Computed properties of Zr2As2S (P63/mmc)

This crystal was built from Hf2N2S (P63/mmc; itself made from Zr2N2S by substitution) by replacing Hf by Zr, then replacing N by As.

Structure relaxed by PBEsol in the program VASP. Relaxed separately: the machine-learned potential PET-MAD-S 1.6.

Computing times, on virtual CPUs of a shared server
Method | k-points | One run
PBEsol (VASP) | 9×9×2 | 4 min on 1 CPU
r2SCAN (VASP) | 9×9×2 | 18 min on 2 CPUs
HSE03 (VASP) | 5×5×1 | 10 min on 4 CPUs
PET-MAD-S 1.6 | n/a | under 1 s on 1 CPU
One run is the wall time to compute the 10-atom cell from scratch, at fixed geometry with those k-points, plus any analysis of its bands, orbitals and charges, which differs between methods.

An atom moved by 1.0 Å as the cell relaxed, so its bonds may not be those that it was built with. The cell's proportions changed by 39% as it relaxed. A machine-learned potential finds that this structure, once disturbed, distorts and gains at least 62 meV per atom. The formation energy's elemental references include the S8 molecule.

Formation energy (eV/atom): PBEsol gives −0.873, PET-MAD-S 1.6 gives −1.081
Volume per atom (Å³): PBEsol gives 21.40, PET-MAD-S 1.6 gives 22.19

It has no band gap in PBEsol. Local-orbital PBE in the program CP2K disagrees on the band gap, giving 0.45 eV.

At 0 K, PET-MAD-S 1.6 finds a vibration that is very soft or unstable.

The crystal is hexagonal (P63/mmc). Its primitive cell in POSCAR format:
Zr2As2S
1.0
3.6902 0 0
-1.8451 3.1958 0
0 0 18.1471
As S Zr
4 2 4
Direct
0.6667 0.3333 0.5736
0.3333 0.6667 0.0736
0.3333 0.6667 0.4264
0.6667 0.3333 0.9264
0 0 0.25
0 0 0.75
0.3333 0.6667 0.6564
0.6667 0.3333 0.1564
0.6667 0.3333 0.3436
0.3333 0.6667 0.8436

Zr has 3 As at 2.61 and 3 S at 2.73 Å.